Orthorhombic SrCaIr2 from first principles

SrCaIr2 was derived from BaIr (R-3m) by relaxing it anew from a structure of space group Pnma, then replacing 50% of the Ba by Sr in an ordered pattern, then replacing Ba by Ca.

Structure relaxed by r2SCAN in the program VASP. Also run on that structure: mBEEF (VASP). Relaxed separately: PBEsol (VASP) and the machine-learned potential PET-OMAD-S.

Computing times, on virtual CPUs of a shared Intel Xeon server
Method | k-points | One run
r2SCAN (VASP) | 5×9×7 | not given
r2SCAN (GPAW) | 5×9×7 | 4.6 min on 8 CPUs
PBEsol (VASP) | 5×9×7 | not given
mBEEF (VASP) | 5×9×7 | not given
PET-OMAD-S | n/a | under 1 s on 1 CPU
One run is the wall time to compute the 8-atom cell from scratch, at fixed geometry with those k-points, plus any analysis of its bands, orbitals and charges, which differs between methods.

mBEEF is a meta-GGA that was fitted to molecules, solids and adsorption together. The density of states is a broadened average over interpolated bands, and can be 20% or more from the value at the Fermi level itself. The k-mesh alone can make changes of about 3% in the density of states, so its trend here is hardly resolved.

The crystal is orthorhombic (Pmc21). Its primitive cell in fractional coordinates:
a, b, c = 8.406, 4.521, 5.543 Å; α, β, γ = 90°, 90°, 90°
Sr 0.1769 0.25 0.0826
Sr 0.6769 0.25 0.4174
Ca 0.8199 0.75 0.9187
Ca 0.3199 0.75 0.5813
Ir 0.0223 0.25 0.5753
Ir 0.9809 0.75 0.4491
Ir 0.4809 0.75 0.0509
Ir 0.5223 0.25 0.9247

At 0 K, PET-OMAD-S finds no imaginary vibration in a supercell of 64 atoms.

Property | Method and value
Formation energy (eV/atom) | r2SCAN gives −0.361, PBEsol gives −0.190, PET-OMAD-S gives −0.189
Volume per atom (Å³) | r2SCAN gives 26.33, PBEsol gives 25.60, PET-OMAD-S gives 25.60
Bulk modulus (GPa) | PET-OMAD-S gives 69
Density of states within 0.4 eV of E_F (states/eV per atom) | r2SCAN gives 0.50, PBEsol gives 0.57, mBEEF gives 0.55

It has no band gap in r2SCAN, and the states at the Fermi level are mainly Ir d.